Relaxed structures: PtPdNi6Si4

In PtPdNi6Si4, every Ni atom was replaced by V, Co, Ru or Ir. Each began in the structure of PtPdNi6Si4, and the atoms and the lattice relaxed within its symmetry.

PtPdNi6Si4 (Pm), relaxed in PBEsol:
{"group": "Pm", "cell": {"a": 5.243, "b": 3.733, "c": 7.117, "beta": 90.49}, "sites": [["Ni", "1a", 0.0302, 0, 0.5467], ["Ni", "1a", 0.1506, 0, 0.1883], ["Ni", "1a", 0.6781, 0, 0.8093], ["Ni", "1b", 0.462, 0.5, 0.0666], ["Ni", "1b", 0.8382, 0.5, 0.3065], ["Ni", "1b", 0.9558, 0.5, 0.9555], ["Pd", "1a", 0.5401, 0, 0.4345], ["Pt", "1b", 0.3351, 0.5, 0.6942], ["Si", "1a", 0.225, 0, 0.8829], ["Si", "1a", 0.7292, 0, 0.1222], ["Si", "1b", 0.2556, 0.5, 0.3564], ["Si", "1b", 0.8, 0.5, 0.6369]]}

PtPdV6Si4 (Pm), relaxed in PBEsol:
{"group": "Pm", "cell": {"a": 5.187, "b": 4.036, "c": 7.572, "beta": 95.02}, "sites": [["Pd", "1a", 0.5629, 0, 0.552], ["Pt", "1b", 0.3432, 0.5, 0.3036], ["Si", "1a", 0.2021, 0, 0.1294], ["Si", "1a", 0.6884, 0, 0.8761], ["Si", "1b", 0.2984, 0.5, 0.6231], ["Si", "1b", 0.8129, 0.5, 0.3697], ["V", "1a", 0.0572, 0, 0.4492], ["V", "1a", 0.1598, 0, 0.8003], ["V", "1a", 0.6983, 0, 0.2033], ["V", "1b", 0.4057, 0.5, 0.9572], ["V", "1b", 0.8543, 0.5, 0.7072], ["V", "1b", 0.9168, 0.5, 0.0289]]}

PtPdCo6Si4 (Pm), spin-polarized, relaxed in PBEsol:
{"group": "Pm", "cell": {"a": 5.071, "b": 3.721, "c": 7.185, "beta": 90.27}, "sites": [["Co", "1a", 0.0275, 0, 0.4658], ["Co", "1a", 0.1548, 0, 0.8126], ["Co", "1a", 0.6812, 0, 0.1839], ["Co", "1b", 0.4635, 0.5, 0.9525], ["Co", "1b", 0.8312, 0.5, 0.6908], ["Co", "1b", 0.9602, 0.5, 0.031], ["Pd", "1a", 0.538, 0, 0.5534], ["Pt", "1b", 0.3279, 0.5, 0.3108], ["Si", "1a", 0.2187, 0, 0.1174], ["Si", "1a", 0.7202, 0, 0.8731], ["Si", "1b", 0.2646, 0.5, 0.6571], ["Si", "1b", 0.8122, 0.5, 0.3517]]}

PtPdRu6Si4 (Pm), relaxed in PBEsol:
{"group": "Pm", "cell": {"a": 5.346, "b": 3.992, "c": 7.392, "beta": 90.44}, "sites": [["Pd", "1a", 0.5244, 0, 0.5487], ["Pt", "1b", 0.3383, 0.5, 0.3229], ["Ru", "1a", 0.015, 0, 0.4568], ["Ru", "1a", 0.1576, 0, 0.8152], ["Ru", "1a", 0.6623, 0, 0.1786], ["Ru", "1b", 0.4828, 0.5, 0.9525], ["Ru", "1b", 0.8303, 0.5, 0.6823], ["Ru", "1b", 0.9839, 0.5, 0.0386], ["Si", "1a", 0.2095, 0, 0.1447], ["Si", "1a", 0.7181, 0, 0.8614], ["Si", "1b", 0.2779, 0.5, 0.6555], ["Si", "1b", 0.7998, 0.5, 0.3428]]}

PtPdIr6Si4 (Pm), relaxed in PBEsol:
{"group": "Pm", "cell": {"a": 5.38, "b": 3.982, "c": 7.565, "beta": 90.01}, "sites": [["Ir", "1a", 0.0253, 0, 0.5525], ["Ir", "1a", 0.1504, 0, 0.1794], ["Ir", "1a", 0.6631, 0, 0.8255], ["Ir", "1b", 0.4688, 0.5, 0.0538], ["Ir", "1b", 0.8457, 0.5, 0.3217], ["Ir", "1b", 0.9737, 0.5, 0.9516], ["Pd", "1a", 0.5274, 0, 0.4437], ["Pt", "1b", 0.3437, 0.5, 0.6744], ["Si", "1a", 0.213, 0, 0.8561], ["Si", "1a", 0.7086, 0, 0.1436], ["Si", "1b", 0.2835, 0.5, 0.3496], ["Si", "1b", 0.7968, 0.5, 0.6481]]}

PtPdV6Si4 (Pm), held on the lattice of PtPdNi6Si4, relaxed in r2SCAN:
{"group": "Pm", "cell": {"a": 5.353, "b": 3.717, "c": 7.084, "beta": 90.48}, "sites": [["Pd", "1a", 0.5423, 0, 0.4652], ["Pt", "1b", 0.327, 0.5, 0.6828], ["Si", "1a", 0.1684, 0, 0.8407], ["Si", "1a", 0.7068, 0, 0.1562], ["Si", "1b", 0.3024, 0.5, 0.3462], ["Si", "1b", 0.8202, 0.5, 0.663], ["V", "1a", 0.036, 0, 0.4994], ["V", "1a", 0.1784, 0, 0.1682], ["V", "1a", 0.6653, 0, 0.8262], ["V", "1b", 0.461, 0.5, 0.0181], ["V", "1b", 0.8427, 0.5, 0.3297], ["V", "1b", 0.9496, 0.5, 0.0043]]}

PtPdV6Si4 (Pm), held on the lattice of PtPdNi6Si4, relaxed in PBEsol:
{"group": "Pm", "cell": {"a": 5.243, "b": 3.733, "c": 7.117, "beta": 90.49}, "sites": [["Pd", "1a", 0.5418, 0, 0.4672], ["Pt", "1b", 0.3258, 0.5, 0.6824], ["Si", "1a", 0.1627, 0, 0.8404], ["Si", "1a", 0.7047, 0, 0.1563], ["Si", "1b", 0.3063, 0.5, 0.3445], ["Si", "1b", 0.8224, 0.5, 0.6643], ["V", "1a", 0.0365, 0, 0.4987], ["V", "1a", 0.1834, 0, 0.1673], ["V", "1a", 0.6642, 0, 0.827], ["V", "1b", 0.4612, 0.5, 0.0161], ["V", "1b", 0.8414, 0.5, 0.3299], ["V", "1b", 0.9497, 0.5, 0.006]]}
